Relaxed structures: Ba5Se4Te

In Ba5Se4Te, a fraction x of the Se atoms was replaced by S. Every composition used one cell of 10 atoms with 4 of these sites, and the atoms and the lattice relaxed.

Ba5Se4Te (Immm), relaxed in PBEsol (GPAW):
{"group": "Immm", "cell": {"a": 4.69, "b": 6.66, "c": 23.5}, "sites": [["Ba", "2a", 0, 0, 0], ["Ba", "4i", 0, 0, 0.1987], ["Ba", "4i", 0, 0, 0.3935], ["Se", "4j", 0, 0.5, 0.2029], ["Se", "4j", 0, 0.5, 0.3992], ["Te", "2d", 0, 0.5, 0]]}

Ba5Se3STe (Imm2), relaxed in PBEsol (GPAW):
{"group": "Imm2", "cell": {"a": 4.658, "b": 6.625, "c": 23.346}, "sites": [["Ba", "2a", 0, 0, 0.198], ["Ba", "2a", 0, 0, 0.3936], ["Ba", "2a", 0, 0, 0.6073], ["Ba", "2a", 0, 0, 0.8048], ["Ba", "2a", 0, 0, 0.9962], ["S", "2b", 0, 0.5, 0.3988], ["Se", "2b", 0, 0.5, 0.2046], ["Se", "2b", 0, 0.5, 0.5991], ["Se", "2b", 0, 0.5, 0.7974], ["Te", "2b", 0, 0.5, 0.0001]]}

Ba5Se3STe (Imm2), relaxed in r2SCAN (VASP):
{"group": "Imm2", "cell": {"a": 4.717, "b": 6.711, "c": 23.641}, "sites": [["Ba", "2a", 0, 0, 0.1981], ["Ba", "2a", 0, 0, 0.3935], ["Ba", "2a", 0, 0, 0.6074], ["Ba", "2a", 0, 0, 0.8047], ["Ba", "2a", 0, 0, 0.9963], ["S", "2b", 0, 0.5, 0.3986], ["Se", "2b", 0, 0.5, 0.2044], ["Se", "2b", 0, 0.5, 0.5995], ["Se", "2b", 0, 0.5, 0.7976], ["Te", "2b", 0, 0.5, 0.9999]]}

Ba5Se2S2Te (Immm), relaxed in PBEsol (GPAW):
{"group": "Immm", "cell": {"a": 4.63, "b": 6.589, "c": 23.179}, "sites": [["Ba", "2a", 0, 0, 0], ["Ba", "4i", 0, 0, 0.1944], ["Ba", "4i", 0, 0, 0.3928], ["S", "4j", 0, 0.5, 0.4003], ["Se", "4j", 0, 0.5, 0.2043], ["Te", "2d", 0, 0.5, 0]]}

Ba5Se2S2Te (Immm), relaxed in r2SCAN (VASP):
{"group": "Immm", "cell": {"a": 4.687, "b": 6.674, "c": 23.469}, "sites": [["Ba", "2a", 0, 0, 0], ["Ba", "4i", 0, 0, 0.1946], ["Ba", "4i", 0, 0, 0.3926], ["S", "4j", 0, 0.5, 0.4], ["Se", "4j", 0, 0.5, 0.204], ["Te", "2d", 0, 0.5, 0]]}

Ba5SeS3Te (Imm2), relaxed in PBEsol (GPAW):
{"group": "Imm2", "cell": {"a": 4.594, "b": 6.553, "c": 23.039}, "sites": [["Ba", "2a", 0, 0, 0.0008], ["Ba", "2a", 0, 0, 0.1981], ["Ba", "2a", 0, 0, 0.3891], ["Ba", "2a", 0, 0, 0.6065], ["Ba", "2a", 0, 0, 0.8056], ["S", "2b", 0, 0.5, 0.3998], ["S", "2b", 0, 0.5, 0.6012], ["S", "2b", 0, 0.5, 0.7963], ["Se", "2b", 0, 0.5, 0.2047], ["Te", "2b", 0, 0.5, 0.998]]}

Ba5SeS3Te (Imm2), relaxed in r2SCAN (VASP):
{"group": "Imm2", "cell": {"a": 4.651, "b": 6.636, "c": 23.321}, "sites": [["Ba", "2a", 0, 0, 0.0007], ["Ba", "2a", 0, 0, 0.1982], ["Ba", "2a", 0, 0, 0.389], ["Ba", "2a", 0, 0, 0.6066], ["Ba", "2a", 0, 0, 0.8055], ["S", "2b", 0, 0.5, 0.3994], ["S", "2b", 0, 0.5, 0.6014], ["S", "2b", 0, 0.5, 0.7965], ["Se", "2b", 0, 0.5, 0.2045], ["Te", "2b", 0, 0.5, 0.9981]]}

Ba5S4Te (Immm), relaxed in PBEsol (GPAW):
{"group": "Immm", "cell": {"a": 4.558, "b": 6.514, "c": 22.902}, "sites": [["Ba", "2a", 0, 0, 0], ["Ba", "4i", 0, 0, 0.1981], ["Ba", "4i", 0, 0, 0.3898], ["S", "4j", 0, 0.5, 0.2043], ["S", "4j", 0, 0.5, 0.3984], ["Te", "2d", 0, 0.5, 0]]}

Ba5S4Te (Immm), relaxed in r2SCAN (VASP):
{"group": "Immm", "cell": {"a": 4.614, "b": 6.596, "c": 23.176}, "sites": [["Ba", "2a", 0, 0, 0], ["Ba", "4i", 0, 0, 0.1982], ["Ba", "4i", 0, 0, 0.3897], ["S", "4j", 0, 0.5, 0.2042], ["S", "4j", 0, 0.5, 0.398], ["Te", "2d", 0, 0.5, 0]]}
